Relaxed structures: Al2CO

In Al2CO, every Al atom was replaced by Sc, Ga or In. Each began in the structure of Al2CO, and the atoms and the lattice relaxed within its symmetry.

Al2CO (R-3m), relaxed in PBEsol (VASP):
{"group": "R-3m", "cell": {"a": 3.069, "c": 29.292}, "sites": [["Al", "3a", 0, 0, 0], ["Al", "3b", 0, 0, 0.5], ["Al", "6c", 0, 0, 0.2374], ["C", "6c", 0, 0, 0.1228], ["O", "6c", 0, 0, 0.302]]}

Sc2CO (R-3m), relaxed in r2SCAN (VASP):
{"group": "R-3m", "cell": {"a": 3.363, "c": 33.406}, "sites": [["C", "6c", 0, 0, 0.1232], ["O", "6c", 0, 0, 0.3036], ["Sc", "3a", 0, 0, 0], ["Sc", "3b", 0, 0, 0.5], ["Sc", "6c", 0, 0, 0.2406]]}

Sc2CO (R-3m), relaxed in PBEsol (VASP):
{"group": "R-3m", "cell": {"a": 3.333, "c": 33.188}, "sites": [["C", "6c", 0, 0, 0.1234], ["O", "6c", 0, 0, 0.3035], ["Sc", "3a", 0, 0, 0], ["Sc", "3b", 0, 0, 0.5], ["Sc", "6c", 0, 0, 0.2407]]}

Ga2CO (R-3m), unstable to distortion according to a learned potential, relaxed in r2SCAN (VASP):
{"group": "R-3m", "cell": {"a": 3.16, "c": 30.639}, "sites": [["C", "6c", 0, 0, 0.122], ["Ga", "3a", 0, 0, 0], ["Ga", "3b", 0, 0, 0.5], ["Ga", "6c", 0, 0, 0.2372], ["O", "6c", 0, 0, 0.302]]}

Ga2CO (R-3m), unstable to distortion according to a learned potential, relaxed in PBEsol (VASP):
{"group": "R-3m", "cell": {"a": 3.158, "c": 30.61}, "sites": [["C", "6c", 0, 0, 0.1221], ["Ga", "3a", 0, 0, 0], ["Ga", "3b", 0, 0, 0.5], ["Ga", "6c", 0, 0, 0.2372], ["O", "6c", 0, 0, 0.302]]}

In2CO (R-3m), relaxed in r2SCAN (VASP):
{"group": "R-3m", "cell": {"a": 3.477, "c": 34.013}, "sites": [["C", "6c", 0, 0, 0.1232], ["In", "3a", 0, 0, 0], ["In", "3b", 0, 0, 0.5], ["In", "6c", 0, 0, 0.2394], ["O", "6c", 0, 0, 0.3033]]}

In2CO (R-3m), relaxed in PBEsol (VASP):
{"group": "R-3m", "cell": {"a": 3.464, "c": 33.947}, "sites": [["C", "6c", 0, 0, 0.1234], ["In", "3a", 0, 0, 0], ["In", "3b", 0, 0, 0.5], ["In", "6c", 0, 0, 0.2394], ["O", "6c", 0, 0, 0.3032]]}

Ga2CO (R-3m), held on the lattice of Al2CO, relaxed in r2SCAN (VASP):
{"group": "R-3m", "cell": {"a": 3.06, "c": 29.216}, "sites": [["C", "6c", 0, 0, 0.1225], ["Ga", "3a", 0, 0, 0], ["Ga", "3b", 0, 0, 0.5], ["Ga", "6c", 0, 0, 0.2373], ["O", "6c", 0, 0, 0.3021]]}

Ga2CO (R-3m), held on the lattice of Al2CO, relaxed in PBEsol (VASP):
{"group": "R-3m", "cell": {"a": 3.069, "c": 29.292}, "sites": [["C", "6c", 0, 0, 0.1225], ["Ga", "3a", 0, 0, 0], ["Ga", "3b", 0, 0, 0.5], ["Ga", "6c", 0, 0, 0.2373], ["O", "6c", 0, 0, 0.3021]]}
